Relaxed structures: Zr3Ge2

One point defect at a time was put into Zr3Ge2: Ge vacancy; Zr vacancy (4-fold site); Zr vacancy (6-fold site). The perfect cell has 30 atoms. Its lattice was held, and the atoms relaxed.

A neutral Ge vacancy in Zr3Ge2 (P4/mbm), 30-atom cell, relaxed in r2SCAN:
{"group": "Amm2", "cell": {"a": 11.234, "b": 10.204, "c": 10.204}, "sites": [["Ge", "2a", 0, 0, 0.1247], ["Ge", "4c", 0.3291, 0, 0.8714], ["Ge", "4c", 0.3332, 0, 0.1301], ["Ge", "4d", 0, 0.1291, 0.4986], ["Ge", "8f", 0.3329, 0.1294, 0.4998], ["Zr", "2b", 0.5, 0, 0.3294], ["Zr", "2b", 0.5, 0, 0.6728], ["Zr", "4c", 0.1654, 0, 0.3291], ["Zr", "4c", 0.167, 0, 0.6672], ["Zr", "4d", 0, 0.2452, 0.7499], ["Zr", "4e", 0.5, 0.17, 0.0001], ["Zr", "8f", 0.1653, 0.1709, 0.003], ["Zr", "8f", 0.3304, 0.2494, 0.7494]]}

A neutral Ge vacancy in Zr3Ge2 (P4/mbm), 30-atom cell, relaxed in PBEsol:
{"group": "Amm2", "cell": {"a": 11.069, "b": 10.125, "c": 10.125}, "sites": [["Ge", "2a", 0, 0, 0.1238], ["Ge", "4c", 0.3297, 0, 0.8719], ["Ge", "4c", 0.3331, 0, 0.1296], ["Ge", "4d", 0, 0.1285, 0.4989], ["Ge", "8f", 0.3327, 0.1287, 0.4999], ["Zr", "2b", 0.5, 0, 0.3288], ["Zr", "2b", 0.5, 0, 0.6734], ["Zr", "4c", 0.1654, 0, 0.3283], ["Zr", "4c", 0.1667, 0, 0.6692], ["Zr", "4d", 0, 0.2453, 0.75], ["Zr", "4e", 0.5, 0.1709, 0.0003], ["Zr", "8f", 0.1653, 0.1714, 0.0024], ["Zr", "8f", 0.3306, 0.2494, 0.7493]]}

A neutral Zr vacancy (4-fold site) in Zr3Ge2 (P4/mbm), 30-atom cell, relaxed in r2SCAN:
{"group": "P4/m", "cell": {"a": 7.215, "c": 11.234}, "sites": [["Ge", "4j", 0.1253, 0.3717, 0], ["Ge", "8l", 0.1282, 0.3706, 0.3319], ["Zr", "1c", 0.5, 0.5, 0], ["Zr", "2g", 0, 0, 0.3485], ["Zr", "2h", 0.5, 0.5, 0.3258], ["Zr", "4k", 0.1731, 0.6689, 0.5], ["Zr", "8l", 0.1716, 0.6727, 0.1647]]}

A neutral Zr vacancy (4-fold site) in Zr3Ge2 (P4/mbm), 30-atom cell, relaxed in PBEsol:
{"group": "P4/m", "cell": {"a": 7.159, "c": 11.069}, "sites": [["Ge", "4j", 0.1249, 0.3706, 0], ["Ge", "8l", 0.1281, 0.3711, 0.3321], ["Zr", "1c", 0.5, 0.5, 0], ["Zr", "2g", 0, 0, 0.3454], ["Zr", "2h", 0.5, 0.5, 0.3268], ["Zr", "4k", 0.1731, 0.6701, 0.5], ["Zr", "8l", 0.1724, 0.6725, 0.1652]]}

A neutral Zr vacancy (6-fold site) in Zr3Ge2 (P4/mbm), 30-atom cell, relaxed in r2SCAN:
{"group": "Amm2", "cell": {"a": 11.234, "b": 10.204, "c": 10.204}, "sites": [["Ge", "2b", 0.5, 0, 0.1291], ["Ge", "2b", 0.5, 0, 0.8718], ["Ge", "4c", 0.1607, 0, 0.8662], ["Ge", "4c", 0.1685, 0, 0.1277], ["Ge", "4e", 0.5, 0.1293, 0.5017], ["Ge", "8f", 0.1671, 0.1282, 0.4998], ["Zr", "2a", 0, 0, 0.3272], ["Zr", "4c", 0.3328, 0, 0.6724], ["Zr", "4c", 0.3337, 0, 0.33], ["Zr", "4d", 0, 0.1711, 0.0018], ["Zr", "4e", 0.5, 0.2498, 0.7506], ["Zr", "8f", 0.1651, 0.2487, 0.75], ["Zr", "8f", 0.3319, 0.1712, 0]]}

A neutral Zr vacancy (6-fold site) in Zr3Ge2 (P4/mbm), 30-atom cell, relaxed in PBEsol:
{"group": "Amm2", "cell": {"a": 11.069, "b": 10.125, "c": 10.125}, "sites": [["Ge", "2b", 0.5, 0, 0.1286], ["Ge", "2b", 0.5, 0, 0.8725], ["Ge", "4c", 0.1578, 0, 0.8647], ["Ge", "4c", 0.1688, 0, 0.1266], ["Ge", "4e", 0.5, 0.1289, 0.502], ["Ge", "8f", 0.1664, 0.1274, 0.5009], ["Zr", "2a", 0, 0, 0.3251], ["Zr", "4c", 0.3327, 0, 0.6732], ["Zr", "4c", 0.3335, 0, 0.3297], ["Zr", "4d", 0, 0.1721, 0.0022], ["Zr", "4e", 0.5, 0.2499, 0.2507], ["Zr", "8f", 0.1648, 0.2496, 0.7505], ["Zr", "8f", 0.3318, 0.1721, 0.9995]]}
